Monoclinic TiVTe4 from first principles

The starting structure is that of VSe2 (P-3m1), with Se replaced by Te and half of the V replaced by Ti in one ordered arrangement.

Method
PBE+D3(BJ): plane-wave DFT (VASP), gave the structure

Computing times, on virtual CPUs of a shared server
Method | k-points | One run
PBE+D3(BJ) (VASP) | 6×10×6 | 2.5 min on 8 CPUs
One run is the wall time to compute the 6-atom cell from scratch, at fixed geometry with those k-points, plus any analysis of its bands, orbitals and charges, which differs between methods.

The density of states is a broadened average over interpolated bands, and can be 20% or more from the value at the Fermi level itself. Bulk TiVTe4 was computed with parallel spins. At its relaxed geometry under PBE+D3(BJ), one antiparallel start ends within 15 meV per magnetic atom, so the true order is left open.

Structure
The crystal is monoclinic (P2/m). Its primitive cell in fractional coordinates:
a, b, c = 6.334, 3.645, 6.34 Å; α, β, γ = 90°, 90.22°, 90°
Ti 0.5 0.5 0
V 0 0 0
Te 0.3294 0 0.7269
Te 0.1631 0.5 0.2679
Te 0.8369 0.5 0.7321
Te 0.6706 0 0.2731

Properties
Property | PBE+D3(BJ)
Formation energy (eV/atom) | −0.494
Spin moment per atom (μB) | 0.21
Volume per atom (Å³) | 24.39
Density of states at E_F (states/eV per atom) | 0.58

It has no band gap in PBE+D3(BJ), and the states at the Fermi level are mainly V d and Ti d.